Relaxed structures from a DFT study of C on N's site in Si3N4 (P31c)

They can include metastable forms and reference structures, such as a clean host or a free molecule. Learned potentials proposed many of the starting structures, and made any amorphous part.

A periodic cell (CN47Si36, net moment 1 μB), relaxed in DD-RSH-CAM:
84
Lattice="3.8763 -6.7139 5.6197 -7.7525 0 5.6197 -3.8763 -6.7139 -5.6197" pbc="T T T"
C -3.875 -6.714 -3.967
N -2.635 -8.889 -2.59
N -6.377 -6.7 -2.59
N -2.611 -4.554 -2.59
N -1.681 -11.124 -1.261
N -5.028 -9.341 -1.287
N -3.875 -6.714 -1.256
N -8.79 -6.41 -1.261
N -1.023 -6.4 -1.287
N -5.573 -4.402 -1.287
N -1.153 -2.61 -1.26
Si -3.555 -8.422 -1.2
Si -5.514 -6.138 -1.2
Si -2.556 -5.583 -1.2
Si -1.348 -9.962 -0.008
Si -6.167 -9.608 -0.002
Si -7.951 -7.279 -0.008
Si -0.223 -7.253 -0.002
Si -5.235 -3.283 -0.002
Si -2.325 -2.902 -0.008
N -2.623 -8.798 0.192
N -6.305 -6.757 0.192
N -2.696 -4.589 0.192
N -1.162 -10.734 1.537
N -5.561 -9.031 1.532
N -8.712 -7.054 1.537
N -1.025 -7.016 1.532
N -5.038 -4.096 1.532
N -1.75 -2.355 1.537
Si 0.315 -11.641 1.648
Si -10.236 -7.879 1.648
Si -2.558 -7.832 1.63
Si -5.501 -7.296 1.63
N -3.875 -6.714 1.617
Si -3.565 -5.015 1.63
Si -1.703 -0.623 1.648
N -3.882 -11.186 2.517
N -7.744 -4.472 2.517
N 0.002 -4.485 2.517
Si -4.128 -12.868 2.819
Si -2.315 -10.525 2.807
Si -5.226 -10.151 2.816
Si -7.955 -6.16 2.807
Si -0.223 -6.167 2.816
Si 1.581 -3.857 2.82
Si -6.175 -3.826 2.816
Si -1.354 -3.458 2.807
Si -9.078 -3.418 2.82
N -6.491 -11.33 3.029
N -2.694 -8.845 3.015
N -6.31 -6.672 3.014
N 1.431 -6.672 3.029
N -2.621 -4.626 3.015
N -6.564 -2.141 3.029
N -5.039 -9.317 4.338
N -1.039 -6.421 4.338
N -5.547 -4.405 4.338
Si -3.564 -8.41 4.447
Si -5.499 -6.135 4.447
Si -2.561 -5.597 4.447
Si -6.435 -12.293 4.478
N -3.875 -6.714 4.458
Si 2.237 -6.142 4.478
Si -7.426 -1.708 4.478
N -0.017 -8.962 5.311
N -7.75 -8.932 5.311
N -3.857 -2.249 5.311
Si -6.177 -9.568 5.618
Si -0.252 -7.282 5.618
Si -5.195 -3.293 5.618
N -6.548 -11.244 5.831
N -2.626 -8.823 5.829
N 1.385 -6.765 5.83
N -6.325 -6.741 5.829
N -2.673 -4.579 5.83
N -6.46 -2.134 5.83
N -5.555 -9.013 7.155
N -1.044 -7.02 7.155
N -5.025 -4.11 7.155
Si -2.568 -7.844 7.265
Si -5.506 -7.281 7.264
N -3.875 -6.714 7.284
Si -3.55 -5.018 7.265
N -3.875 -6.714 10.149

A periodic cell (CN47Si36, charge -1), relaxed in DD-RSH-CAM:
84
Lattice="3.8763 -6.7139 5.6197 -7.7525 0 5.6197 -3.8763 -6.7139 -5.6197" pbc="T T T"
C -3.874 -6.714 -3.97
N -2.633 -8.882 -2.585
N -6.373 -6.706 -2.586
N -2.618 -4.555 -2.585
N -1.676 -11.123 -1.262
N -5.026 -9.336 -1.282
N -8.793 -6.415 -1.262
N -1.028 -6.401 -1.282
N -5.569 -4.406 -1.282
N -1.158 -2.606 -1.262
Si -3.549 -8.41 -1.194
Si -5.507 -6.148 -1.194
Si -2.569 -5.585 -1.194
N -3.875 -6.714 -1.133
Si -1.342 -9.974 0.004
Si -6.167 -9.602 -0.003
Si -7.964 -7.279 0.003
Si -0.228 -7.257 -0.003
Si -5.228 -3.285 -0.003
Si -2.318 -2.891 0.005
N -2.619 -8.81 0.201
N -6.318 -6.754 0.2
N -2.688 -4.579 0.2
N -1.157 -10.743 1.544
N -5.557 -9.031 1.533
N -8.722 -7.053 1.543
N -1.027 -7.013 1.533
N -5.04 -4.099 1.533
N -1.744 -2.347 1.544
Si 0.309 -11.712 1.643
Si -10.295 -7.838 1.643
Si -2.56 -7.835 1.631
Si -5.503 -7.293 1.631
Si -3.562 -5.015 1.631
Si -1.637 -0.592 1.643
N -3.875 -6.714 1.653
N -3.879 -11.19 2.519
N -7.75 -4.473 2.519
N 0.004 -4.48 2.519
Si -4.115 -12.878 2.824
Si -2.306 -10.535 2.808
Si -5.221 -10.153 2.816
Si -7.967 -6.163 2.807
Si -0.224 -6.16 2.817
Si -6.18 -3.83 2.817
Si 1.584 -3.841 2.824
Si -9.092 -3.424 2.823
Si -1.351 -3.446 2.808
N -6.489 -11.325 3.018
N -2.689 -8.849 3.016
N -6.316 -6.674 3.016
N 1.424 -6.672 3.018
N -2.619 -4.62 3.016
N -6.561 -2.146 3.017
N -5.041 -9.316 4.339
N -1.04 -6.423 4.339
N -5.544 -4.405 4.339
Si -3.564 -8.413 4.444
Si -5.501 -6.135 4.445
Si -2.56 -5.596 4.444
Si -6.445 -12.301 4.466
N -3.875 -6.715 4.456
Si 2.248 -6.146 4.466
Si -7.428 -1.697 4.466
N -0.015 -8.96 5.311
N -7.75 -8.934 5.311
N -3.859 -2.249 5.311
Si -6.182 -9.583 5.623
Si -0.237 -7.278 5.622
Si -5.206 -3.281 5.621
N -6.548 -11.252 5.82
N -2.626 -8.828 5.825
N 1.391 -6.76 5.82
N -6.329 -6.739 5.826
N -2.67 -4.576 5.826
N -6.467 -2.131 5.82
N -5.552 -9.013 7.153
N -1.045 -7.017 7.153
N -3.874 -6.714 7.245
N -5.028 -4.111 7.152
Si -2.567 -7.843 7.258
Si -5.505 -7.282 7.258
Si -3.552 -5.018 7.258
N -3.875 -6.715 10.028
